Relaxed structures from a DFT study of Sc on Si's site in SiO2 (P3221)

They can include metastable forms and reference structures, such as a clean host or a free molecule. Learned potentials proposed many of the starting structures, and made any amorphous part.

A periodic cell (O108ScSi53, charge +3), relaxed in r2SCAN:
162
Lattice="7.3794 -4.2605 -10.8317 0 8.521 -10.8317 7.3794 4.2605 10.8317" pbc="T T T"
O 9.302 5.327 -17.328
O 5.82 3.561 -16.978
O 9.197 4.003 -16.793
Si 6.285 2.152 -16.346
O 7.72 2.33 -15.629
O 7.816 6.006 -15.146
Si 6.35 6.246 -14.473
Si 8.603 1.968 -14.331
Si 11.201 6.297 -14.287
O 5.924 4.831 -13.838
O 8.065 0.618 -13.675
O 10.552 4.943 -13.721
O 8.64 3.194 -13.284
O 6.421 7.402 -13.35
O 11.293 7.382 -13.119
Si 4.87 4.275 -12.752
Si 7.051 -0.011 -12.59
Si 9.577 4.303 -12.576
O 3.953 5.512 -12.262
O 6.092 1.139 -11.991
O 8.644 5.431 -11.893
O 5.637 3.673 -11.464
O 7.949 -0.619 -11.398
O 10.522 3.642 -11.446
O 3.11 7.846 -11.418
O 8.126 7.973 -11.427
O 13.188 7.965 -11.434
Si 3.723 6.437 -10.966
Si 13.51 6.495 -10.885
Si 8.584 -1.964 -10.806
Si 6.141 2.273 -10.837
Si 11.079 2.254 -10.85
Si 8.607 6.59 -10.759
O 7.636 2.461 -10.265
O 5.079 6.723 -10.159
O 10.072 6.8 -10.134
O 2.717 5.578 -10
O 10.079 1.647 -9.74
O 12.53 6.017 -9.716
O 7.65 -2.56 -9.636
O 5.182 1.837 -9.612
O 7.589 6.209 -9.542
Si 8.62 1.917 -9.104
Si 6.187 -2.304 -8.999
Si 11.086 6.222 -9.019
Si 6.09 6.332 -8.985
Si 3.748 2.023 -8.925
O 3.469 9.029 -8.763
O 8.066 0.532 -8.492
O 10.567 4.802 -8.47
O 12.981 9.079 -8.452
O 8.054 9.2 -8.457
O 5.647 4.99 -8.237
O 8.718 3.009 -7.916
O 6.019 7.587 -7.864
O 6.298 -1.275 -7.754
O 3.794 3.157 -7.775
O 11.192 7.269 -7.795
Si 9.688 4.133 -7.292
Si 7.247 8.516 -7.271
Si 7.264 -0.094 -7.244
Si 12.153 8.434 -7.222
Si 4.773 4.241 -7.104
Sc 4.218 9.123 -7.069
O 13.78 5.334 -6.721
O 8.773 5.258 -6.577
O 11.186 0.919 -6.546
O 6.403 1.021 -6.476
O 11.238 9.55 -6.503
O 6.247 9.601 -6.486
O 3.865 5.372 -6.353
O 8.386 -0.74 -6.246
O 10.698 3.487 -6.212
O 8.179 7.787 -6.215
O 0.841 3.574 -6.074
O 3.293 -0.703 -6.038
O 5.764 3.557 -6.046
O 3.265 7.916 -5.694
Si 11.205 2.156 -5.472
Si 8.742 6.44 -5.494
Si 3.849 -2.067 -5.388
Si 1.368 2.222 -5.361
Si 6.304 2.193 -5.368
Si 8.879 -1.951 -5.35
Si 3.773 6.377 -5.12
O 12.701 2.379 -4.905
O 10.181 6.735 -4.857
O 5.327 -1.819 -4.799
O 2.841 2.469 -4.753
O 7.761 2.486 -4.75
O 7.798 10.866 -4.765
O 10.301 -1.639 -4.679
O 5.223 6.897 -4.632
O 12.621 5.908 -4.388
O 7.715 6.055 -4.307
O 5.294 1.719 -4.201
O 10.248 1.81 -4.222
O 5.257 10.254 -4.187
O 10.252 10.257 -4.169
O 2.748 5.939 -4.004
Si 11.203 6.242 -3.7
Si 3.831 1.968 -3.573
Si 8.785 2.032 -3.589
Si 13.625 1.985 -3.637
Si 6.315 6.267 -3.578
Si 8.807 10.503 -3.54
O 5.674 4.882 -3.105
O 8.345 0.604 -2.972
O 13.122 0.582 -3.001
O 10.657 4.906 -2.984
O 3.29 0.605 -2.902
O 8.273 9.15 -2.806
O 11.315 7.415 -2.597
O 13.543 3.11 -2.479
O 8.72 11.695 -2.469
O 3.885 3.103 -2.411
O 8.783 3.176 -2.433
O 6.509 7.253 -2.293
Si 7.316 0.048 -1.857
Si 4.795 4.31 -1.868
Si 2.282 0.034 -1.779
Si 12.228 0.07 -1.758
Si 9.718 4.335 -1.81
Si 7.215 8.579 -1.756
O 6.417 1.282 -1.329
O 6.125 9.64 -1.257
O 1.38 1.207 -1.151
O 11.312 1.252 -1.168
O 3.87 5.462 -1.233
O 8.807 5.584 -1.233
O 5.863 3.821 -0.76
O 10.58 3.731 -0.581
O 8.16 8.142 -0.328
Si 6.356 2.408 -0.176
Si 11.162 2.342 0.022
Si 8.665 6.487 0.077
O 7.66 10.662 0.493
O 7.756 2.612 0.588
O 2.666 2.681 0.649
O 12.597 2.597 0.706
O 5.132 6.77 0.691
O 10.058 6.796 0.783
O 5.256 1.934 0.904
Si 8.569 9.42 0.919
O 10.155 1.753 1.15
O 7.562 5.941 1.086
Si 3.794 1.997 1.527
Si 8.701 2.043 1.765
Si 6.12 6.154 1.801
O 8.182 8.754 2.299
O 5.59 4.729 2.363
O 10.623 4.884 2.513
O 8.77 3.086 2.994
O 6.267 7.17 3.047
O 4.033 2.738 3.052
Si 4.802 4.112 3.624
Si 7.249 8.34 3.579
Si 9.717 4.208 3.672
O 8.767 5.313 4.354
O 5.809 3.584 4.783
Si 6.31 2.264 5.536
O 7.759 6.054 6.673

A periodic cell (O108ScSi53, charge +2, atomic moments summing to 0.8 μB), relaxed in r2SCAN:
162
Lattice="7.3794 -4.2605 -10.8317 0 8.521 -10.8317 7.3794 4.2605 10.8317" pbc="T T T"
O 8.478 4.584 -17.683
O 5.755 3.627 -16.952
O 9.499 5.124 -16.964
Si 6.294 2.236 -16.339
O 7.72 2.485 -15.632
O 7.781 6.131 -15.167
Si 6.319 6.304 -14.49
Si 8.637 2.01 -14.39
Si 11.172 6.311 -14.266
O 8.069 0.635 -13.78
O 5.952 4.877 -13.835
O 10.484 4.96 -13.739
O 6.369 7.466 -13.371
O 8.637 3.158 -13.248
O 11.297 7.359 -13.067
Si 4.89 4.303 -12.765
Si 7.126 0.011 -12.627
Si 9.558 4.291 -12.572
O 3.968 5.535 -12.278
O 6.176 1.165 -12.014
O 8.612 5.406 -11.884
O 5.634 3.684 -11.472
O 8.04 -0.588 -11.439
O 10.529 3.665 -11.442
O 3.112 7.855 -11.447
O 13.172 8.014 -11.42
O 7.987 7.896 -11.328
Si 3.721 6.453 -10.978
Si 6.15 2.285 -10.851
Si 13.483 6.539 -10.871
Si 8.649 -1.955 -10.847
Si 11.057 2.266 -10.836
Si 8.528 6.514 -10.708
O 7.61 2.529 -10.214
O 5.067 6.707 -10.145
O 9.983 6.758 -10.073
O 2.695 5.598 -10.039
O 7.664 -2.57 -9.72
O 10.041 1.676 -9.727
O 5.15 1.797 -9.676
O 12.472 6.048 -9.737
O 7.524 6.044 -9.512
Si 6.203 -2.355 -9.075
Si 8.596 1.96 -9.066
Si 3.731 1.975 -8.953
Si 11.052 6.225 -8.992
Si 6.037 6.268 -8.947
O 3.416 9.051 -8.685
O 7.98 0.604 -8.461
O 13.002 9.032 -8.505
O 8.002 9.214 -8.466
O 10.608 4.802 -8.388
O 5.472 5.005 -8.16
O 8.748 3.033 -7.875
O 6.046 7.53 -7.858
O 6.286 -1.317 -7.843
O 11.171 7.299 -7.796
O 3.824 3.021 -7.734
Si 7.315 -0.232 -7.262
Si 7.203 8.538 -7.267
Si 12.14 8.47 -7.254
Si 9.679 4.167 -7.226
Si 4.915 3.984 -7.041
Sc 4.114 8.614 -6.988
O 13.826 5.432 -6.723
O 8.746 5.32 -6.581
O 11.228 9.629 -6.603
O 8.535 -0.975 -6.499
O 11.157 0.999 -6.487
O 6.161 3.163 -6.469
O 3.328 6.983 -6.495
O 6.145 9.554 -6.484
O 6.516 0.632 -6.189
O 8.181 7.853 -6.212
O 10.624 3.548 -6.074
O 0.809 3.596 -6.052
O 3.255 -0.654 -6.05
O 4.246 4.688 -5.765
Si 8.713 6.496 -5.488
Si 3.806 -2.039 -5.435
Si 6.433 2.019 -5.383
Si 1.332 2.218 -5.385
Si 11.186 2.203 -5.393
Si 8.928 -1.979 -5.35
Si 3.835 6.143 -5.238
O 12.691 2.448 -4.87
O 5.264 -1.815 -4.8
O 2.793 2.416 -4.761
O 10.16 6.761 -4.849
O 7.708 10.842 -4.777
O 7.833 2.379 -4.682
O 10.278 -1.543 -4.616
O 5.168 6.936 -4.644
O 12.623 5.936 -4.406
O 5.295 1.866 -4.259
O 7.675 6.118 -4.312
O 10.189 10.237 -4.256
O 5.206 10.227 -4.171
O 10.3 1.806 -4.101
O 2.765 6.019 -4.053
Si 11.206 6.268 -3.714
Si 3.837 2.015 -3.604
Si 13.619 1.994 -3.626
Si 6.26 6.333 -3.592
Si 8.764 10.524 -3.589
Si 8.829 2.011 -3.48
O 5.681 4.943 -3.054
O 13.075 0.607 -2.987
O 10.651 4.946 -2.97
O 3.387 0.624 -2.913
O 8.387 0.62 -2.79
O 8.278 9.195 -2.779
O 11.34 7.443 -2.616
O 8.757 11.75 -2.552
O 13.599 3.112 -2.459
O 3.861 3.152 -2.452
O 8.782 3.214 -2.393
O 6.484 7.316 -2.303
Si 4.773 4.336 -1.863
Si 7.265 0.047 -1.774
Si 2.332 0.06 -1.83
Si 9.717 4.377 -1.788
Si 12.19 0.09 -1.744
Si 7.201 8.622 -1.749
O 6.35 1.27 -1.252
O 6.122 9.695 -1.251
O 1.425 1.238 -1.22
O 11.228 1.242 -1.17
O 3.837 5.472 -1.213
O 8.807 5.619 -1.201
O 5.802 3.803 -0.74
O 10.595 3.757 -0.576
O 8.131 8.177 -0.311
Si 6.293 2.41 -0.107
Si 11.132 2.344 0.015
Si 8.639 6.528 0.105
O 7.622 10.699 0.537
O 12.598 2.538 0.639
O 7.736 2.63 0.582
O 2.705 2.646 0.653
O 5.11 6.783 0.704
O 10.04 6.832 0.801
Si 8.551 9.462 0.936
O 5.257 1.968 1.036
O 7.54 5.986 1.12
O 10.125 1.784 1.158
Si 3.779 2.016 1.667
Si 8.661 2.053 1.766
Si 6.095 6.21 1.839
O 8.208 8.786 2.321
O 5.586 4.809 2.45
O 10.579 4.821 2.431
O 8.721 3.078 3.012
O 6.235 7.281 3.038
O 3.903 2.89 3.067
Si 9.677 4.219 3.638
Si 7.253 8.406 3.593
Si 4.733 4.158 3.66
O 8.737 5.357 4.278
O 5.738 3.584 4.806
Si 6.217 2.231 5.509
O 7.724 6.007 6.634

A periodic cell (O48ScSi23, charge +1), relaxed in r2SCAN:
72
Lattice="-4.9196 -8.521 0 -9.8392 0 0 0 0 -10.8317" pbc="T T T"
Si -13.435 -6.237 -10.815
Si -6.112 -1.98 -10.807
O -11.92 -6.007 -10.288
O -9.525 -1.961 -10.337
O -6.966 -5.963 -10.195
O -4.659 -1.714 -10.165
O -9.416 -6.679 -9.677
O -7.101 -2.578 -9.666
O -2.19 -2.534 -9.723
O -4.524 -6.685 -9.565
Si -10.923 -6.57 -9.135
Si -8.619 -2.504 -9.112
Si -6.013 -6.44 -8.97
Si -3.621 -2.231 -9.039
O -11.446 -8.026 -8.713
O -9.127 -3.924 -8.523
O -6.53 -7.839 -8.357
O -4.147 -3.593 -8.359
O -8.818 -1.468 -7.911
O -3.485 -1.105 -7.898
O -10.98 -5.577 -7.844
O -6.009 -5.311 -7.806
Si -10.036 -4.396 -7.256
Si -7.455 -8.52 -7.222
Si -5.106 -4.129 -7.178
Sc -7.727 -0.002 -7.228
O -10.94 -3.213 -6.631
O -6.05 -2.945 -6.599
O -8.4 -7.408 -6.546
O -13.716 -7.05 -6.539
O -9.077 -4.93 -6.075
O -1.614 -0.682 -6.086
O -4.201 -4.598 -5.908
O -6.516 -0.493 -5.757
Si -10.939 -2.079 -5.471
Si -8.54 -6.289 -5.399
Si -3.69 -6.02 -5.329
Si -6.002 -1.944 -5.313
O -9.448 -1.837 -4.88
O -12.015 -5.944 -4.768
O -4.503 -1.825 -4.754
O -7.108 -5.983 -4.719
O -9.572 -6.816 -4.272
O -2.052 -2.551 -4.244
O -7.006 -2.51 -4.166
O -4.606 -6.573 -4.115
Si -11.026 -6.548 -3.63
Si -8.517 -2.283 -3.631
Si -3.508 -2.309 -3.586
Si -6.11 -6.454 -3.544
O -11.602 -7.904 -2.975
O -6.553 -7.884 -2.963
O -9.068 -3.662 -3.011
O -4.069 -3.674 -2.927
O -8.54 -1.143 -2.481
O -10.893 -5.471 -2.436
O -6.065 -5.341 -2.375
O -3.47 -1.164 -2.444
Si -9.978 -4.295 -1.837
Si -5.061 -4.228 -1.775
Si -7.614 -0.002 -1.808
Si -2.56 0.001 -1.805
O -8.385 -7.356 -1.157
O -10.992 -3.187 -1.236
O -5.981 -3.057 -1.171
O -13.455 -7.379 -1.132
O -8.985 -4.844 -0.683
O -4.148 -4.858 -0.6
O -6.688 -0.625 -0.637
O -1.63 -0.639 -0.65
Si -11.032 -2.072 -0.07
Si -8.421 -6.205 -0.02

A periodic cell (O48ScSi23, charge +1), relaxed in r2SCAN:
72
Lattice="-4.9196 -8.521 0 -9.8392 0 0 0 0 -10.8317" pbc="T T T"
Si -8.485 -6.492 -10.791
Si -10.878 -1.968 -10.778
O -11.812 -5.795 -10.313
O -7.023 -6.334 -10.107
O -4.795 -1.811 -10.013
O -7.273 -2.763 -9.877
O -2.247 -2.571 -9.906
O -9.631 -1.554 -9.764
O -9.533 -6.914 -9.644
O -4.418 -6.506 -9.579
Si -11.034 -6.612 -9.119
Si -3.543 -2.143 -9.055
Si -5.924 -6.254 -8.979
Si -8.55 -2.553 -8.935
O -11.903 -7.92 -8.825
O -9.271 -3.935 -8.551
Sc -13.627 -8.376 -8.152
O -3.126 -0.824 -8.209
O -5.999 -4.939 -8.063
O -3.88 -3.368 -8.063
O -5.979 -7.607 -8.02
O -10.971 -5.7 -7.766
O -8.243 -1.667 -7.64
Si -7.178 -8.449 -7.213
Si -10.051 -4.486 -7.23
Si -4.974 -4.077 -7.12
O -8.177 -7.451 -6.471
O -10.934 -3.342 -6.517
O -5.83 -2.891 -6.395
O -4.161 -5.251 -6.27
O -1.319 -0.769 -6.213
O -12.975 -7.884 -6.138
O -8.976 -4.981 -6.131
O -11.625 -8.501 -5.879
Si -6.483 -1.68 -5.483
Si -8.407 -6.275 -5.378
Si -1.438 -2.198 -5.44
Si -13.308 -6.366 -5.308
O -2.969 -2.365 -4.972
O -7.849 -2.202 -4.861
O -11.914 -5.899 -4.692
O -6.971 -5.924 -4.725
O -5.337 -1.451 -4.352
O -9.442 -6.772 -4.241
O -4.545 -6.813 -4.204
O -10.34 -2.16 -4.136
Si -4.011 -2.171 -3.755
Si -6.019 -6.55 -3.574
Si -10.865 -6.433 -3.554
Si -8.82 -2.214 -3.584
O -4.339 -3.658 -3.195
O -6.629 -7.944 -3.064
O -11.463 -7.739 -2.839
O -8.638 -3.62 -2.805
O -8.508 -0.971 -2.599
O -10.71 -5.239 -2.48
O -3.414 -1.308 -2.53
O -5.933 -5.537 -2.324
Si -5.053 -4.263 -1.873
Si -2.542 -0.123 -1.873
Si -12.459 -8.471 -1.805
Si -9.656 -4.277 -1.726
O -5.945 -3.119 -1.209
O -8.445 -7.602 -1.129
O -13.366 -7.346 -1.062
O -10.42 -3.069 -0.999
O -3.996 -4.764 -0.75
O -6.688 -0.711 -0.669
O -1.512 -0.654 -0.739
O -8.832 -5.077 -0.616
Si -13.284 -6.096 -0.049
Si -6.162 -2.078 -0.001

A periodic cell (O48ScSi23, charge +2, atomic moments summing to 0.9 μB), relaxed in r2SCAN:
72
Lattice="-4.9196 -8.521 0 -9.8392 0 0 0 0 -10.8317" pbc="T T T"
Si -10.807 -1.981 -10.612
O -4.53 -1.794 -10.292
O -7.134 -6.234 -10.171
O -11.968 -5.667 -10.245
O -9.656 -6.854 -9.711
O -4.527 -6.666 -9.707
O -6.922 -2.603 -9.635
O -2.071 -2.481 -9.557
O -9.429 -1.6 -9.63
Si -11.081 -6.421 -9.098
Si -6.031 -6.417 -9.078
Si -3.564 -2.133 -9.041
Si -8.281 -2.542 -8.843
O -11.991 -7.699 -8.677
O -8.918 -3.914 -8.378
Sc -13.807 -8.245 -8.207
O -6.205 -7.838 -8.248
O -4.13 -3.37 -8.188
O -3.483 -0.825 -8.097
O -5.921 -5.265 -8
O -10.902 -5.473 -7.802
O -8.058 -1.565 -7.419
Si -7.436 -8.403 -7.247
Si -9.948 -4.338 -7.169
Si -4.993 -4.245 -7.16
O -6.782 -1.089 -6.851
O -8.303 -7.193 -6.661
O -10.758 -3.031 -6.694
O -13.53 -7.487 -6.427
O -6.083 -3.451 -6.299
O -3.993 -4.945 -6.12
O -1.697 -0.624 -6.095
O -9.081 -4.844 -5.914
Si -6.25 -2.066 -5.53
Si -1.279 -2.05 -5.458
Si -8.466 -6.228 -5.362
Si -13.412 -6.284 -5.337
O -4.859 -1.556 -4.867
O -11.923 -6.118 -4.764
O -7.01 -6.032 -4.715
O -2.497 -2.674 -4.626
O -9.879 -1.73 -4.503
O -7.332 -2.179 -4.389
O -9.46 -6.818 -4.231
O -4.564 -6.697 -4.129
Si -3.801 -2.239 -3.792
Si -10.903 -6.522 -3.565
Si -6.063 -6.548 -3.517
Si -8.678 -2.131 -3.523
O -4.438 -3.592 -3.175
O -6.53 -7.956 -2.908
O -11.406 -7.886 -2.863
O -8.934 -3.587 -2.891
O -10.871 -5.304 -2.482
O -3.381 -1.302 -2.541
O -8.51 -1.025 -2.355
O -6.065 -5.453 -2.33
Si -5.191 -4.181 -1.877
Si -9.835 -4.284 -1.755
Si -2.508 -0.169 -1.786
Si -12.422 -8.447 -1.745
O -13.291 -7.215 -1.16
O -6.109 -3.02 -1.239
O -8.476 -7.671 -1.101
O -10.513 -3.13 -0.849
O -8.916 -5.1 -0.732
O -4.184 -4.695 -0.7
O -1.507 -0.692 -0.591
O -6.669 -0.573 -0.506
Si -3.546 -6.029 -0.089
Si -8.578 -6.487 -0.024
Si -6.028 -1.971 -0.021

A periodic cell (O48ScSi23, charge +2, atomic moments summing to 0.9 μB), relaxed in r2SCAN:
72
Lattice="-4.9196 -8.521 0 -9.8392 0 0 0 0 -10.8317" pbc="T T T"
Si -10.798 -2.001 -10.599
O -4.544 -1.787 -10.281
O -7.146 -6.288 -10.172
O -11.992 -5.656 -10.227
O -9.682 -6.836 -9.717
O -4.534 -6.676 -9.693
O -6.935 -2.645 -9.685
O -2.086 -2.472 -9.555
O -9.432 -1.606 -9.61
Si -11.095 -6.399 -9.083
Si -6.039 -6.416 -9.074
Si -3.574 -2.112 -9.03
Si -8.273 -2.559 -8.862
O -12.005 -7.664 -8.623
O -8.905 -3.931 -8.386
Sc -13.805 -8.261 -8.173
O -6.192 -7.813 -8.197
O -4.147 -3.323 -8.145
O -3.48 -0.788 -8.112
O -5.947 -5.214 -8.047
O -10.903 -5.445 -7.793
O -8.008 -1.588 -7.449
Si -7.448 -8.382 -7.231
Si -9.935 -4.32 -7.167
Si -4.988 -4.264 -7.157
O -6.688 -1.178 -6.932
O -8.323 -7.17 -6.663
O -10.715 -2.984 -6.714
O -13.527 -7.607 -6.342
O -3.955 -5.051 -6.217
O -6.037 -3.53 -6.194
O -1.744 -0.619 -6.065
O -9.084 -4.822 -5.9
Si -6.233 -2.089 -5.537
Si -1.291 -2.048 -5.459
Si -8.466 -6.21 -5.357
Si -13.405 -6.334 -5.331
O -4.856 -1.562 -4.857
O -11.913 -6.159 -4.772
O -6.996 -6.035 -4.734
O -2.511 -2.729 -4.674
O -9.925 -1.721 -4.466
O -7.369 -2.116 -4.446
O -9.442 -6.797 -4.21
O -4.561 -6.662 -4.101
Si -3.79 -2.271 -3.809
Si -10.894 -6.508 -3.558
Si -6.072 -6.53 -3.51
Si -8.682 -2.1 -3.53
O -4.421 -3.624 -3.188
O -6.544 -7.934 -2.897
O -8.908 -3.553 -2.876
O -11.373 -7.859 -2.816
O -3.333 -1.341 -2.568
O -10.879 -5.257 -2.514
O -8.5 -0.993 -2.369
O -6.101 -5.428 -2.331
Si -5.197 -4.175 -1.885
Si -9.809 -4.29 -1.763
Si -2.494 -0.199 -1.789
Si -12.419 -8.427 -1.731
O -6.082 -2.97 -1.286
O -13.3 -7.2 -1.157
O -8.49 -7.76 -1.062
O -8.884 -5.174 -0.808
O -10.466 -3.182 -0.786
O -4.22 -4.697 -0.687
O -1.47 -0.732 -0.621
O -6.692 -0.561 -0.479
Si -3.566 -6.025 -0.077
Si -8.588 -6.533 -0.033
Si -6.031 -1.962 -0.033

A periodic cell (O48ScSi23, charge +3), relaxed in HSE06:
72
Lattice="-4.9196 -8.521 0 -9.8392 0 0 0 0 -10.8317" pbc="T T T"
Si -1.431 -1.937 -10.806
O -9.722 -2.003 -10.321
O -4.866 -1.747 -10.199
O -9.655 -6.673 -10.053
O -12.176 -5.864 -10.105
O -7.15 -5.8 -10.114
Si -8.774 -3.221 -9.917
O -7.258 -2.772 -9.913
O -4.752 -6.841 -9.815
O -2.369 -2.227 -9.532
Si -11.061 -6.628 -9.288
Si -6.118 -6.497 -9.068
Si -3.885 -2.148 -9.012
O -11.348 -8.109 -8.766
O -9.205 -3.961 -8.582
O -6.807 -7.847 -8.506
O -4.269 -3.504 -8.272
O -3.932 -0.908 -7.873
O -10.718 -5.903 -7.786
O -5.912 -5.518 -7.816
Si -9.971 -4.505 -7.273
Si -2.635 -0.043 -7.306
Sc -10.513 -8.049 -7.106
Si -5.018 -4.371 -7.148
O -10.978 -3.426 -6.651
O -8.503 -7.499 -6.448
O -1.651 -0.869 -6.389
O -12.636 -7.463 -6.337
O -6.013 -3.404 -6.315
O -3.886 -5.035 -6.196
O -8.915 -4.95 -6.141
O -7.99 -0.266 -5.972
O -6.669 -0.813 -5.918
Si -11.047 -2.202 -5.581
Si -13.182 -6.209 -5.268
Si -8.401 -6.241 -5.344
Si -6.18 -2.294 -5.191
O -6.902 -6.1 -4.855
O -9.607 -1.961 -4.921
O -4.754 -1.771 -4.701
O -11.847 -5.769 -4.494
O -2.25 -2.46 -4.395
O -4.45 -6.832 -4.316
O -9.442 -6.679 -4.197
O -7.245 -2.657 -4.09
Si -5.899 -6.549 -3.657
Si -8.72 -2.197 -3.604
Si -3.615 -2.171 -3.606
Si -10.85 -6.475 -3.42
O -11.441 -7.892 -2.964
O -6.416 -7.92 -3.012
O -4.024 -3.559 -2.915
O -9.317 -3.442 -2.785
O -8.623 -0.913 -2.655
O -5.876 -5.371 -2.574
O -3.531 -0.95 -2.551
O -10.7 -5.535 -2.108
Si -12.536 -8.435 -1.889
Si -7.475 -8.373 -1.893
Si -5.056 -4.19 -1.852
Si -10.198 -4.096 -1.652
O -8.254 -7.02 -1.384
O -6.067 -3.04 -1.363
O -13.358 -7.19 -1.285
O -11.348 -3.167 -1.05
O -6.86 -0.656 -0.682
O -4.271 -4.773 -0.574
O -1.795 -0.525 -0.634
O -9.05 -4.44 -0.371
Si -8.478 -6.093 -0.103
Si -6.254 -2.029 -0.127
Si -3.729 -6.188 -0.046

A periodic cell (O48ScSi23, charge +2, net moment 1 μB), relaxed in HSE06:
72
Lattice="-4.9196 -8.521 0 -9.8392 0 0 0 0 -10.8317" pbc="T T T"
O -9.75 -1.872 -10.367
O -7.251 -5.662 -10.089
O -4.83 -1.901 -10.082
O -9.743 -6.572 -9.958
O -12.268 -5.944 -10.033
O -4.897 -6.788 -9.878
Si -8.82 -3.09 -9.904
O -7.303 -2.68 -9.93
O -2.323 -2.334 -9.554
Si -11.117 -6.548 -9.094
Si -6.224 -6.406 -9.08
Si -3.8 -2.276 -8.929
O -11.348 -8.018 -8.545
O -6.957 -7.735 -8.523
O -9.219 -3.758 -8.533
O -4.138 -3.599 -8.119
O -10.891 -5.581 -7.799
O -5.972 -5.434 -7.833
O -3.829 -1.03 -7.83
Si -7.607 -8.494 -7.289
Si -10.005 -4.358 -7.252
Si -4.796 -4.638 -7.085
Sc -5.724 -0.206 -6.949
O -6.488 -1.914 -6.716
O -13.367 -8.435 -6.648
O -3.636 -5.655 -6.617
O -10.906 -3.236 -6.54
O -8.68 -7.567 -6.429
O -1.579 -0.665 -6.389
O -8.921 -4.937 -6.193
O -12.441 -7.894 -5.855
O -5.344 -4.019 -5.704
Si -1.165 -1.978 -5.53
Si -8.499 -6.263 -5.4
Si -6.045 -2.61 -5.357
Si -13.119 -6.418 -5.276
O -6.982 -6.241 -4.925
O -9.587 -1.721 -4.821
O -4.881 -1.619 -4.724
O -11.9 -5.764 -4.47
O -2.302 -2.21 -4.422
O -4.499 -6.817 -4.347
O -7.222 -2.775 -4.278
O -9.464 -6.571 -4.154
Si -5.944 -6.491 -3.711
Si -8.592 -2.218 -3.658
Si -3.694 -1.972 -3.653
Si -10.866 -6.398 -3.388
O -11.403 -7.824 -2.915
O -6.401 -7.78 -2.866
O -9.281 -3.458 -2.871
O -4.017 -3.362 -2.913
O -5.884 -5.213 -2.751
O -8.379 -1.049 -2.584
O -3.613 -0.744 -2.603
O -10.763 -5.435 -2.091
Si -5.024 -4.136 -1.925
Si -12.415 -8.467 -1.826
Si -7.553 -8.237 -1.848
Si -10.194 -4.001 -1.701
O -8.347 -6.902 -1.323
O -6.046 -3.056 -1.312
O -13.368 -7.328 -1.215
O -11.326 -3.01 -1.166
O -4.212 -4.847 -0.73
O -6.634 -0.603 -0.636
O -1.966 -0.457 -0.569
O -9.134 -4.333 -0.351
Si -3.758 -6.239 -0.053
Si -6.193 -2.038 -0.08
Si -8.6 -5.989 -0.034
Si -1.467 -1.866 -0.002

A periodic cell (O48ScSi23, charge +1), relaxed in HSE06:
72
Lattice="-4.9196 -8.521 0 -9.8392 0 0 0 0 -10.8317" pbc="T T T"
Si -10.828 -2.01 -10.631
O -11.926 -5.641 -10.252
O -4.55 -1.798 -10.276
O -7.071 -6.236 -10.164
O -9.597 -6.82 -9.731
O -4.474 -6.659 -9.665
O -9.472 -1.627 -9.677
O -6.957 -2.53 -9.599
O -2.101 -2.501 -9.581
Si -11.054 -6.467 -9.133
Si -5.981 -6.444 -9.054
Si -3.575 -2.136 -9.039
O -11.91 -7.764 -8.807
Si -8.339 -2.502 -8.845
O -8.948 -3.893 -8.396
O -6.167 -7.861 -8.246
O -4.141 -3.359 -8.173
Sc -13.615 -8.146 -8.084
O -3.459 -0.823 -8.115
O -5.885 -5.29 -7.976
O -10.878 -5.525 -7.82
O -8.14 -1.582 -7.388
Si -7.391 -8.426 -7.262
Si -9.949 -4.383 -7.19
Si -5.002 -4.233 -7.137
O -6.876 -1.071 -6.847
O -10.794 -3.119 -6.662
O -8.261 -7.236 -6.65
O -13.634 -7.363 -6.408
O -6.144 -3.427 -6.36
O -1.696 -0.695 -6.118
O -9.045 -4.879 -5.96
O -4.023 -4.842 -6.035
Si -6.305 -2.062 -5.565
Si -1.31 -2.109 -5.454
Si -8.452 -6.255 -5.373
Si -3.605 -6.227 -5.311
O -4.909 -1.58 -4.891
O -11.934 -6.05 -4.765
O -7.015 -6.044 -4.696
O -2.543 -2.676 -4.606
O -9.925 -1.793 -4.484
O -7.366 -2.187 -4.406
O -9.481 -6.827 -4.27
O -4.534 -6.576 -4.032
Si -3.853 -2.225 -3.795
Si -10.918 -6.499 -3.602
Si -6.045 -6.518 -3.498
Si -8.695 -2.129 -3.523
O -4.483 -3.548 -3.121
O -11.432 -7.861 -2.907
O -6.496 -7.947 -2.913
O -8.906 -3.572 -2.858
O -3.421 -1.234 -2.592
O -10.813 -5.321 -2.484
O -8.524 -0.996 -2.391
O -6.128 -5.433 -2.306
Si -12.411 -8.446 -1.774
Si -5.205 -4.209 -1.839
Si -2.5 -0.155 -1.818
Si -9.805 -4.298 -1.744
O -8.425 -7.638 -1.109
O -13.264 -7.247 -1.121
O -6.124 -3.093 -1.146
O -10.539 -3.17 -0.857
O -8.849 -5.073 -0.727
O -4.16 -4.75 -0.717
O -1.531 -0.745 -0.638
O -6.617 -0.609 -0.602
Si -3.499 -6.053 -0.061
Si -8.515 -6.462 -0.024
Si -6.045 -1.976 0
